Relaxed structures: NbMo2

In NbMo2, every Mo atom was replaced by Ta, W or Re. Each began in the structure of NbMo2, and the atoms and the lattice relaxed within its symmetry.

NbMo2 (P-3m1), relaxed in LDA (VASP):
{"group": "P-3m1", "cell": {"a": 4.452, "c": 2.759}, "sites": [["Mo", "2d", "1/3", "2/3", 0.3386], ["Nb", "1a", 0, 0, 0]]}

NbRe2 (P-3m1), relaxed in PBEsol (our DFT code):
{"group": "P-3m1", "cell": {"a": 4.424, "c": 2.733}, "sites": [["Nb", "1a", 0, 0, 0], ["Re", "2d", "1/3", "2/3", 0.3367]]}

NbRe2 (P-3m1), relaxed in LDA (VASP):
{"group": "P-3m1", "cell": {"a": 4.417, "c": 2.728}, "sites": [["Nb", "1a", 0, 0, 0], ["Re", "2d", "1/3", "2/3", 0.3385]]}

NbRe2 (P-3m1), relaxed in r2SCAN (our DFT code):
{"group": "P-3m1", "cell": {"a": 4.448, "c": 2.746}, "sites": [["Nb", "1a", 0, 0, 0], ["Re", "2d", "1/3", "2/3", 0.3374]]}

NbTa2 (P-3m1), held on the lattice of NbMo2, relaxed in PBEsol (our DFT code):
{"group": "P-3m1", "cell": {"a": 4.468, "c": 2.769}, "sites": [["Nb", "1a", 0, 0, 0], ["Ta", "2d", "1/3", "2/3", 0.3155]]}

NbTa2 (P-3m1), held on the lattice of NbMo2, relaxed in r2SCAN (our DFT code):
{"group": "P-3m1", "cell": {"a": 4.499, "c": 2.791}, "sites": [["Nb", "1a", 0, 0, 0], ["Ta", "2d", "1/3", "2/3", 0.3115]]}
